Relaxed structures: Ti2AlC

In Ti2AlC, one Ti atom in 16 was replaced by Mg, Pb or Bi. All runs used one cell of 32 atoms, in which the atoms and the lattice relaxed.

Mg substituting for Ti in Ti2AlC (P63/mmc), 1 in 16, relaxed in r2SCAN:
{"group": "P3m1", "cell": {"a": 6.12, "c": 13.787}, "sites": [["Al", "1a", 0, 0, 0.2503], ["Al", "1c", "2/3", "1/3", 0.7496], ["Al", "3d", 0.0027, 0.5014, 0.2495], ["Al", "3d", 0.1724, 0.3448, 0.7526], ["C", "1b", "1/3", "2/3", 0.001], ["C", "1b", "1/3", "2/3", 0.4998], ["C", "3d", 0.3334, 0.1667, 0.0007], ["C", "3d", 0.3438, 0.1719, 0.4957], ["Mg", "1a", 0, 0, 0.5897], ["Ti", "1a", 0, 0, 0.918], ["Ti", "1c", "2/3", "1/3", 0.0841], ["Ti", "1c", "2/3", "1/3", 0.4125], ["Ti", "3d", 0.1646, 0.3292, 0.4171], ["Ti", "3d", 0.1667, 0.3334, 0.0837], ["Ti", "3d", 0.5001, 0.0002, 0.9177], ["Ti", "3d", 0.5011, 0.0022, 0.5814]]}

Mg substituting for Ti in Ti2AlC (P63/mmc), 1 in 16, relaxed in PBEsol:
{"group": "P3m1", "cell": {"a": 6.085, "c": 13.71}, "sites": [["Al", "1a", 0, 0, 0.2504], ["Al", "1c", "2/3", "1/3", 0.7493], ["Al", "3d", 0.0027, 0.5013, 0.2494], ["Al", "3d", 0.1726, 0.3453, 0.7528], ["C", "1b", "1/3", "2/3", 0.001], ["C", "1b", "1/3", "2/3", 0.4996], ["C", "3d", 0.3335, 0.1667, 0.0008], ["C", "3d", 0.3438, 0.1719, 0.4955], ["Mg", "1a", 0, 0, 0.59], ["Ti", "1a", 0, 0, 0.9184], ["Ti", "1c", "2/3", "1/3", 0.084], ["Ti", "1c", "2/3", "1/3", 0.4124], ["Ti", "3d", 0.1648, 0.3296, 0.4171], ["Ti", "3d", 0.1668, 0.3335, 0.0836], ["Ti", "3d", 0.5002, 0.0005, 0.9179], ["Ti", "3d", 0.5011, 0.0022, 0.5811]]}

Mg substituting for Ti in Ti2AlC (P63/mmc), 1 in 16, relaxed in HSE06:
{"group": "P3m1", "cell": {"a": 6.098, "c": 13.742}, "sites": [["Al", "1a", 0, 0, 0.2504], ["Al", "1c", "2/3", "1/3", 0.7494], ["Al", "3d", 0.0022, 0.5011, 0.2494], ["Al", "3d", 0.1726, 0.3452, 0.7526], ["C", "1b", "1/3", "2/3", 0.0011], ["C", "1b", "1/3", "2/3", 0.4996], ["C", "3d", 0.3334, 0.1667, 0.0007], ["C", "3d", 0.3443, 0.1721, 0.4956], ["Mg", "1a", 0, 0, 0.5897], ["Ti", "1a", 0, 0, 0.9185], ["Ti", "1c", "2/3", "1/3", 0.0836], ["Ti", "1c", "2/3", "1/3", 0.4127], ["Ti", "3d", 0.1645, 0.3289, 0.4175], ["Ti", "3d", 0.1667, 0.3334, 0.0834], ["Ti", "3d", 0.5, 0.0001, 0.9181], ["Ti", "3d", 0.5011, 0.0022, 0.5809]]}

Mg substituting for Ti in Ti2AlC (P63/mmc), 1 in 16, relaxed in HISS:
{"group": "P3m1", "cell": {"a": 6.074, "c": 13.706}, "sites": [["Al", "1a", 0, 0, 0.2504], ["Al", "1c", "2/3", "1/3", 0.7496], ["Al", "3d", 0.002, 0.501, 0.2493], ["Al", "3d", 0.1722, 0.3445, 0.7527], ["C", "1b", "1/3", "2/3", 0.0011], ["C", "1b", "1/3", "2/3", 0.4996], ["C", "3d", 0.3334, 0.1667, 0.0007], ["C", "3d", 0.3446, 0.1723, 0.4956], ["Mg", "1a", 0, 0, 0.5896], ["Ti", "1a", 0, 0, 0.9185], ["Ti", "1c", "2/3", "1/3", 0.0835], ["Ti", "1c", "2/3", "1/3", 0.4127], ["Ti", "3d", 0.0001, 0.5, 0.9181], ["Ti", "3d", 0.1644, 0.3289, 0.4176], ["Ti", "3d", 0.1666, 0.3333, 0.0833], ["Ti", "3d", 0.5011, 0.0022, 0.581]]}

Pb substituting for Ti in Ti2AlC (P63/mmc), 1 in 16, relaxed in r2SCAN:
{"group": "P3m1", "cell": {"a": 6.146, "c": 13.831}, "sites": [["Al", "1a", 0, 0, 0.2494], ["Al", "1c", "2/3", "1/3", 0.7493], ["Al", "3d", 0.0052, 0.5026, 0.2478], ["Al", "3d", 0.1838, 0.3677, 0.7593], ["C", "1b", "1/3", "2/3", 0.0015], ["C", "1b", "1/3", "2/3", 0.4971], ["C", "3d", 0.3333, 0.1666, 0.0009], ["C", "3d", 0.3479, 0.1739, 0.4898], ["Pb", "1a", 0, 0, 0.6137], ["Ti", "1a", 0, 0, 0.9178], ["Ti", "1c", "2/3", "1/3", 0.0843], ["Ti", "1c", "2/3", "1/3", 0.4081], ["Ti", "3d", 0.1656, 0.3311, 0.415], ["Ti", "3d", 0.1667, 0.3334, 0.0833], ["Ti", "3d", 0.501, 0.0019, 0.9183], ["Ti", "3d", 0.5016, 0.0032, 0.5785]]}

Pb substituting for Ti in Ti2AlC (P63/mmc), 1 in 16, relaxed in PBEsol:
{"group": "P3m1", "cell": {"a": 6.11, "c": 13.751}, "sites": [["Al", "1a", 0, 0, 0.2494], ["Al", "1c", "2/3", "1/3", 0.7491], ["Al", "3d", 0.0049, 0.5024, 0.2478], ["Al", "3d", 0.1827, 0.3653, 0.7596], ["C", "1b", "1/3", "2/3", 0.0013], ["C", "1b", "1/3", "2/3", 0.497], ["C", "3d", 0.3333, 0.1667, 0.0011], ["C", "3d", 0.348, 0.174, 0.4898], ["Pb", "1a", 0, 0, 0.6116], ["Ti", "1a", 0, 0, 0.9184], ["Ti", "1c", "2/3", "1/3", 0.0843], ["Ti", "1c", "2/3", "1/3", 0.4081], ["Ti", "3d", 0.1658, 0.3316, 0.415], ["Ti", "3d", 0.1668, 0.3335, 0.0832], ["Ti", "3d", 0.5011, 0.0022, 0.9187], ["Ti", "3d", 0.5014, 0.0028, 0.5784]]}

Pb substituting for Ti in Ti2AlC (P63/mmc), 1 in 16, relaxed in HSE06:
{"group": "P3m1", "cell": {"a": 6.122, "c": 13.768}, "sites": [["Al", "1a", 0, 0, 0.2496], ["Al", "1c", "2/3", "1/3", 0.7489], ["Al", "3d", 0.0053, 0.5027, 0.2478], ["Al", "3d", 0.1832, 0.3664, 0.7591], ["C", "1b", "1/3", "2/3", 0.0012], ["C", "1b", "1/3", "2/3", 0.4972], ["C", "3d", 0.3333, 0.1667, 0.0009], ["C", "3d", 0.348, 0.174, 0.4901], ["Pb", "1a", 0, 0, 0.6124], ["Ti", "1a", 0, 0, 0.9184], ["Ti", "1c", "2/3", "1/3", 0.0837], ["Ti", "1c", "2/3", "1/3", 0.4084], ["Ti", "3d", 0.1656, 0.3313, 0.4158], ["Ti", "3d", 0.1668, 0.3335, 0.0827], ["Ti", "3d", 0.501, 0.002, 0.9184], ["Ti", "3d", 0.5016, 0.0032, 0.5785]]}

Pb substituting for Ti in Ti2AlC (P63/mmc), 1 in 16, relaxed in HISS:
{"group": "P3m1", "cell": {"a": 6.095, "c": 13.728}, "sites": [["Al", "1a", 0, 0, 0.2497], ["Al", "1c", "2/3", "1/3", 0.7489], ["Al", "3d", 0.005, 0.5025, 0.2478], ["Al", "3d", 0.1829, 0.3659, 0.7588], ["C", "1b", "1/3", "2/3", 0.0013], ["C", "1b", "1/3", "2/3", 0.4972], ["C", "3d", 0.3333, 0.1667, 0.0008], ["C", "3d", 0.348, 0.174, 0.4902], ["Pb", "1a", 0, 0, 0.6118], ["Ti", "1a", 0, 0, 0.9183], ["Ti", "1c", "2/3", "1/3", 0.0836], ["Ti", "1c", "2/3", "1/3", 0.4086], ["Ti", "3d", 0.1656, 0.3313, 0.4161], ["Ti", "3d", 0.1667, 0.3335, 0.0827], ["Ti", "3d", 0.5008, 0.0017, 0.9181], ["Ti", "3d", 0.5016, 0.0033, 0.5789]]}

Bi substituting for Ti in Ti2AlC (P63/mmc), 1 in 16, relaxed in r2SCAN:
{"group": "P3m1", "cell": {"a": 6.138, "c": 13.976}, "sites": [["Al", "1a", 0, 0, 0.2484], ["Al", "1c", "2/3", "1/3", 0.7508], ["Al", "3d", 0.0058, 0.5029, 0.2469], ["Al", "3d", 0.1842, 0.3684, 0.7632], ["Bi", "1a", 0, 0, 0.6169], ["C", "1b", "1/3", "2/3", 0.0035], ["C", "1b", "1/3", "2/3", 0.4957], ["C", "3d", 0.3327, 0.1663, 0.002], ["C", "3d", 0.3481, 0.1741, 0.4865], ["Ti", "1a", 0, 0, 0.9168], ["Ti", "1c", "2/3", "1/3", 0.0849], ["Ti", "1c", "2/3", "1/3", 0.406], ["Ti", "3d", 0.1657, 0.3314, 0.4131], ["Ti", "3d", 0.1663, 0.3325, 0.0839], ["Ti", "3d", 0.5008, 0.0015, 0.9208], ["Ti", "3d", 0.5027, 0.0055, 0.5759]]}

Bi substituting for Ti in Ti2AlC (P63/mmc), 1 in 16, relaxed in PBEsol:
{"group": "P3m1", "cell": {"a": 6.102, "c": 13.883}, "sites": [["Al", "1a", 0, 0, 0.2485], ["Al", "1c", "2/3", "1/3", 0.7502], ["Al", "3d", 0.0049, 0.5025, 0.247], ["Al", "3d", 0.1829, 0.3659, 0.7633], ["Bi", "1a", 0, 0, 0.6134], ["C", "1b", "1/3", "2/3", 0.0032], ["C", "1b", "1/3", "2/3", 0.4955], ["C", "3d", 0.3327, 0.1663, 0.0021], ["C", "3d", 0.3479, 0.174, 0.487], ["Ti", "1a", 0, 0, 0.9176], ["Ti", "1c", "2/3", "1/3", 0.0848], ["Ti", "1c", "2/3", "1/3", 0.4064], ["Ti", "3d", 0.1661, 0.3321, 0.413], ["Ti", "3d", 0.1664, 0.3327, 0.0839], ["Ti", "3d", 0.5008, 0.0017, 0.9211], ["Ti", "3d", 0.5021, 0.0043, 0.576]]}

Bi substituting for Ti in Ti2AlC (P63/mmc), 1 in 16, relaxed in HSE06:
{"group": "P3m1", "cell": {"a": 6.112, "c": 13.939}, "sites": [["Al", "1a", 0, 0, 0.2485], ["Al", "1c", "2/3", "1/3", 0.7507], ["Al", "3d", 0.0059, 0.503, 0.2468], ["Al", "3d", 0.1833, 0.3666, 0.7638], ["Bi", "1a", 0, 0, 0.6156], ["C", "1b", "1/3", "2/3", 0.0037], ["C", "1b", "1/3", "2/3", 0.4954], ["C", "3d", 0.3328, 0.1664, 0.0023], ["C", "3d", 0.3487, 0.1743, 0.4862], ["Ti", "1a", 0, 0, 0.9174], ["Ti", "1c", "2/3", "1/3", 0.0845], ["Ti", "1c", "2/3", "1/3", 0.4058], ["Ti", "3d", 0.1657, 0.3315, 0.4135], ["Ti", "3d", 0.1663, 0.3325, 0.0836], ["Ti", "3d", 0.5008, 0.0017, 0.9213], ["Ti", "3d", 0.5029, 0.0058, 0.5753]]}

Bi substituting for Ti in Ti2AlC (P63/mmc), 1 in 16, relaxed in HISS:
{"group": "P3m1", "cell": {"a": 6.085, "c": 13.902}, "sites": [["Al", "1a", 0, 0, 0.2485], ["Al", "1c", "2/3", "1/3", 0.7507], ["Al", "3d", 0.0058, 0.5029, 0.2468], ["Al", "3d", 0.183, 0.366, 0.7637], ["Bi", "1a", 0, 0, 0.6156], ["C", "1b", "1/3", "2/3", 0.0038], ["C", "1b", "1/3", "2/3", 0.4955], ["C", "3d", 0.3329, 0.1665, 0.0022], ["C", "3d", 0.3488, 0.1744, 0.4861], ["Ti", "1a", 0, 0, 0.9172], ["Ti", "1c", "2/3", "1/3", 0.0845], ["Ti", "1c", "2/3", "1/3", 0.4059], ["Ti", "3d", 0.1658, 0.3315, 0.4138], ["Ti", "3d", 0.1662, 0.3325, 0.0835], ["Ti", "3d", 0.5008, 0.0017, 0.9211], ["Ti", "3d", 0.503, 0.0061, 0.5756]]}
